Relaxed structures: GaPO4

Films of GaPO4 with (100) faces were cut to different thicknesses. Each has the bulk's composition, and bare surfaces. The in-plane lattice was held at the bulk's, and all atoms relaxed.

The (100) surface of GaPO4 (I-4), 4.9 Å film, relaxed in PBEsol (VASP):
12
Lattice="7.4282 0 0 0 4.9335 0 0 0 17.653" pbc="T T F"
O 4.7 3.321 6.663
O 2.637 1.747 6.982
P 3.716 2.745 7.582
Ga 2.23 0.47 8.165
O 2.849 3.771 8.425
O 4.297 1.779 8.75
O 0.583 0.688 8.903
O 6.563 3.63 9.228
Ga 5.944 1.997 9.488
P 0.001 4.655 10.071
O 6.351 0.72 10.671
O 0.985 4.079 10.99

The (100) surface of GaPO4 (I-4), 7.4 Å film, relaxed in PBEsol (VASP):
18
Lattice="7.4282 0 0 0 4.9335 0 0 0 20.1197" pbc="T T F"
O 4.668 3.565 6.693
O 2.563 2.038 7.059
P 3.716 2.964 7.623
Ga 2.482 0.733 8.307
O 3.011 3.993 8.625
O 4.262 1.886 8.735
O 0.789 0.723 9.001
O 6.456 3.857 9.405
P 7.355 0 10.06
Ga 5.461 2.467 10.06
O 6.456 1.077 10.715
O 0.789 4.211 11.119
O 4.262 3.048 11.384
O 3.011 0.941 11.495
Ga 2.482 4.2 11.813
P 3.716 1.969 12.496
O 2.563 2.896 13.061
O 4.668 1.368 13.427

The (100) surface of GaPO4 (I-4), 9.9 Å film, relaxed in PBEsol (VASP):
24
Lattice="7.4282 0 0 0 4.9335 0 0 0 22.5865" pbc="T T F"
O 4.791 3.391 6.699
O 2.645 1.884 6.941
P 3.741 2.845 7.555
Ga 2.453 0.64 8.234
O 2.943 3.886 8.442
O 4.216 1.816 8.755
O 0.811 0.712 9.025
O 6.597 3.742 9.389
Ga 5.48 2.415 9.995
P 7.38 4.887 10.064
O 6.405 0.99 10.679
O 0.82 4.282 11.184
O 4.534 3.119 11.403
O 2.691 1.476 11.907
P 3.666 2.513 12.523
Ga 1.766 0.052 12.592
O 2.883 3.658 13.198
O 4.525 1.755 13.562
O 0.502 0.65 13.831
O 6.657 3.515 14.144
Ga 6.167 1.827 14.353
P 0.027 4.556 15.031
O 6.359 0.583 15.646
O 1.077 4.009 15.887
